Monoclinic NbMo2S2Se4 from first principles

The starting structure is that of MoSe2 (R3m), with 1/3 of the Mo replaced by Nb and 1/3 of the Se replaced by S in one ordered arrangement.

How was it computed?
The geometry is from r2SCAN+D3(BJ) (our DFT code, 500 eV cutoff) under symmetry constraints. Single-point runs followed with the hybrid HSE06+D3(BJ) (our DFT code). Values from rVV10 (our DFT code) follow a separate relaxation.

Computing times, on virtual CPUs of a shared AMD EPYC server
Method | k-points | One run
r2SCAN+D3(BJ) (our DFT code) | 9×9×9 | 2.9 min on 2 CPUs
r2SCAN+D3(BJ) (GPAW) | 9×9×9 | not given
rVV10 (our DFT code) | 9×9×9 | 1.7 min on 2 CPUs
OFR2 (VASP) | 9×9×9 | not given
r2SCAN (our DFT code) | 9×9×9 | 1.7 min on 2 CPUs
HSE06+D3(BJ) (our DFT code) | 9×9×9 | 3.3 min on 16 CPUs
HSE12s (our DFT code) | 9×9×9 | 2 min on 16 CPUs
One run is the wall time to compute the 9-atom cell from scratch, at fixed geometry with those k-points, plus any analysis of its bands, orbitals and charges, which differs between methods.

The formation energy's elemental references include the S8 molecule. HSE06+D3(BJ) tends to make a metal's bands too wide and its moments too large, so a GGA is often nearer to measurement. The density of states is a broadened average over interpolated bands, and can be 20% or more from the value at the Fermi level itself.

Where are the atoms?
data_NbMo2S2Se4
_symmetry_space_group_name_H-M 'Cm'
_symmetry_Int_Tables_number 8
_cell_length_a 12.734
_cell_length_b 3.319
_cell_length_c 9.869
_cell_angle_alpha 90
_cell_angle_beta 120.35
_cell_angle_gamma 90
loop_
_atom_site_label
_atom_site_fract_x
_atom_site_fract_y
_atom_site_fract_z
S1 0.4493 0 0.1404
S2 0.6631 0 0.0844
Se1 0.1002 0 0.4677
Se2 0.3354 0 0.405
Se3 0.7775 0 0.8162
Se4 0.0073 0 0.7533
Nb1 0.7757 0 0.5527
Mo1 0.1069 0 0.2144
Mo2 0.45 0 0.8995

What does the calculation predict?
Method | Formation energy (eV/atom) | Volume per atom (Å³) | Density of states at E_F (states/eV per atom)
r2SCAN+D3(BJ) | −0.922 | 20.00 | 0.37
HSE06+D3(BJ) | n/a | n/a | 0.30
rVV10 | −0.778 | 20.81 | 0.43

It has no band gap in r2SCAN+D3(BJ), and the states at the Fermi level are mainly Mo d and Nb d. It has none in HSE06+D3(BJ) or HSE12s either.